Relaxed structures: ZrTi2Si2Ge

Hydrostatic pressure was applied to ZrTi2Si2Ge. The atoms and the lattice relaxed at each pressure.

ZrTi2Si2Ge (Cmmm), unstable to distortion according to a learned potential, relaxed in PBEsol (GPAW):
{"group": "Cmmm", "cell": {"a": 3.724, "b": 4.46, "c": 11.364}, "sites": [["Ge", "2d", 0, 0, 0.5], ["Si", "4k", 0, 0, 0.1775], ["Ti", "4l", 0, 0.5, 0.3336], ["Zr", "2b", 0, 0.5, 0]]}

ZrTi2Si2Ge (Cmmm), unstable to distortion according to a learned potential, relaxed in r2SCAN+rVV10 (VASP):
{"group": "Cmmm", "cell": {"a": 3.735, "b": 4.557, "c": 11.354}, "sites": [["Ge", "2d", 0, 0, 0.5], ["Si", "4k", 0, 0, 0.1779], ["Ti", "4l", 0, 0.5, 0.3337], ["Zr", "2b", 0, 0.5, 0]]}

ZrTi2Si2Ge (Cmmm), at 5 GPa, relaxed in PBE (VASP):
{"group": "Cmmm", "cell": {"a": 3.727, "b": 4.445, "c": 11.352}, "sites": [["Ge", "2d", 0, 0, 0.5], ["Si", "4k", 0, 0, 0.1775], ["Ti", "4l", 0, 0.5, 0.333], ["Zr", "2b", 0, 0.5, 0]]}

ZrTi2Si2Ge (Cmmm), at 5 GPa, relaxed in PBEsol (GPAW):
{"group": "Cmmm", "cell": {"a": 3.691, "b": 4.355, "c": 11.312}, "sites": [["Ge", "2d", 0, 0, 0.5], ["Si", "4k", 0, 0, 0.1775], ["Ti", "4l", 0, 0.5, 0.3337], ["Zr", "2b", 0, 0.5, 0]]}

ZrTi2Si2Ge (Cmmm), at 5 GPa, relaxed in r2SCAN+rVV10 (VASP):
{"group": "Cmmm", "cell": {"a": 3.705, "b": 4.415, "c": 11.337}, "sites": [["Ge", "2d", 0, 0, 0.5], ["Si", "4k", 0, 0, 0.1778], ["Ti", "4l", 0, 0.5, 0.3337], ["Zr", "2b", 0, 0.5, 0]]}

ZrTi2Si2Ge (Cmmm), at 10 GPa, relaxed in PBE (VASP):
{"group": "Cmmm", "cell": {"a": 3.695, "b": 4.347, "c": 11.303}, "sites": [["Ge", "2d", 0, 0, 0.5], ["Si", "4k", 0, 0, 0.1775], ["Ti", "4l", 0, 0.5, 0.3331], ["Zr", "2b", 0, 0.5, 0]]}

ZrTi2Si2Ge (Cmmm), at 10 GPa, relaxed in PBEsol (GPAW):
{"group": "Cmmm", "cell": {"a": 3.66, "b": 4.275, "c": 11.252}, "sites": [["Ge", "2d", 0, 0, 0.5], ["Si", "4k", 0, 0, 0.1775], ["Ti", "4l", 0, 0.5, 0.3339], ["Zr", "2b", 0, 0.5, 0]]}

ZrTi2Si2Ge (Cmmm), at 10 GPa, relaxed in r2SCAN+rVV10 (VASP):
{"group": "Cmmm", "cell": {"a": 3.676, "b": 4.319, "c": 11.291}, "sites": [["Ge", "2d", 0, 0, 0.5], ["Si", "4k", 0, 0, 0.1777], ["Ti", "4l", 0, 0.5, 0.3337], ["Zr", "2b", 0, 0.5, 0]]}

ZrTi2Si2Ge (Cmmm), at 15 GPa, relaxed in PBE (VASP):
{"group": "Cmmm", "cell": {"a": 3.665, "b": 4.27, "c": 11.248}, "sites": [["Ge", "2d", 0, 0, 0.5], ["Si", "4k", 0, 0, 0.1776], ["Ti", "4l", 0, 0.5, 0.3333], ["Zr", "2b", 0, 0.5, 0]]}

ZrTi2Si2Ge (Cmmm), at 15 GPa, relaxed in PBEsol (GPAW):
{"group": "Cmmm", "cell": {"a": 3.632, "b": 4.21, "c": 11.193}, "sites": [["Ge", "2d", 0, 0, 0.5], ["Si", "4k", 0, 0, 0.1776], ["Ti", "4l", 0, 0.5, 0.334], ["Zr", "2b", 0, 0.5, 0]]}

ZrTi2Si2Ge (Cmmm), at 15 GPa, relaxed in r2SCAN+rVV10 (VASP):
{"group": "Cmmm", "cell": {"a": 3.649, "b": 4.248, "c": 11.237}, "sites": [["Ge", "2d", 0, 0, 0.5], ["Si", "4k", 0, 0, 0.1777], ["Ti", "4l", 0, 0.5, 0.3338], ["Zr", "2b", 0, 0.5, 0]]}
